Crystal record: Mg2HgP2 (P3m1)

Mg2HgP2 was built from Mg2ZnP2 (P3m1) by replacing Zn by Hg.

VASP relaxed the cell in r2SCAN, with PBE PAW potentials (Mg, P, Hg), a 450 eV cutoff, Gaussian smearing of 0.02 eV. That geometry also served for the hybrid HSE06 (Quantum ESPRESSO).

Computing times, on virtual CPUs of a shared Intel Xeon server
Method | k-points | One run
r2SCAN (VASP) | 8×8×4 | not given
GLLB-SC (GPAW) | 8×8×4 | 49 s on 2 CPUs
TASK (GPAW) | 8×8×4 | 73 s on 2 CPUs
MN15 (VASP) | 4×4×2 | not given
HSE06 (Quantum ESPRESSO) | 4×4×2 | not given
One run is the wall time to compute the 5-atom cell from scratch, at fixed geometry with those k-points, plus any analysis of its bands, orbitals and charges, which differs between methods.

The HSE06 k-mesh misses a band edge, which was reached by a step of 0.20 eV along the r2SCAN bands. Spin-orbit coupling is left out of the gap, though the crystal holds Hg. The formation energy's elemental references include orthorhombic P. A mobility here is the drift mobility that phonons alone allow, with no impurities, defects or alloy disorder; a Hall mobility can be 0.6 to 2 times that. It is from the Boltzmann equation at the r2SCAN geometry, with bands fitted to a separate HSE06 run and spin–orbit coupling added. The phonons and couplings are PBEsol's, as the program for them takes no meta-GGA. The phonons are adjusted to match the speeds of sound and zone-centre vibrations of r2SCAN (VASP), and PBEsol's permittivity is lowered by a rule tuned to measured ones. In tests with r2SCAN the mobility was 0.7 to 1.2 times the highest measured one for the purest crystals (Si, Ge, GaAs and InP). Across 33 crystals this ratio was typically 1.3, as it was with PBEsol, and between 0.8 and 5 in four cases out of five. A change of under about 10% can be numerical.

data_Mg2HgP2
_symmetry_space_group_name_H-M 'P3m1'
_symmetry_Int_Tables_number 156
_cell_length_a 4.143
_cell_length_b 4.143
_cell_length_c 6.708
_cell_angle_alpha 90
_cell_angle_beta 90
_cell_angle_gamma 120
loop_
_atom_site_label
_atom_site_fract_x
_atom_site_fract_y
_atom_site_fract_z
Mg1 0.3333 0.6667 0.003
Mg2 0.6667 0.3333 0.3599
P1 0.3333 0.6667 0.586
P2 0 0 0.1426
Hg1 0 0 0.7377

Property | r2SCAN | HSE06
Band gap (eV) | 0.56 | 0.83
Formation energy (eV/atom) | −0.406 | n/a
Volume per atom (Å³) | 19.94 | n/a
Electron mobility at 300 K (mean over directions), in cm²/(V s) | 247 | n/a

In r2SCAN the gap is indirect; the valence edge is mainly P p; the conduction edge is mainly Hg s and Mg s. MN15 typically makes a semiconductor's gap 1.1 eV too wide. The hybrid MN15 in the program VASP disagrees on the band gap, giving 2.39 eV. Local-orbital LDA in the program PySCF disagrees on the band gap, giving 0.08 eV.

At 0 K, r2SCAN finds no imaginary vibration at the zone centre.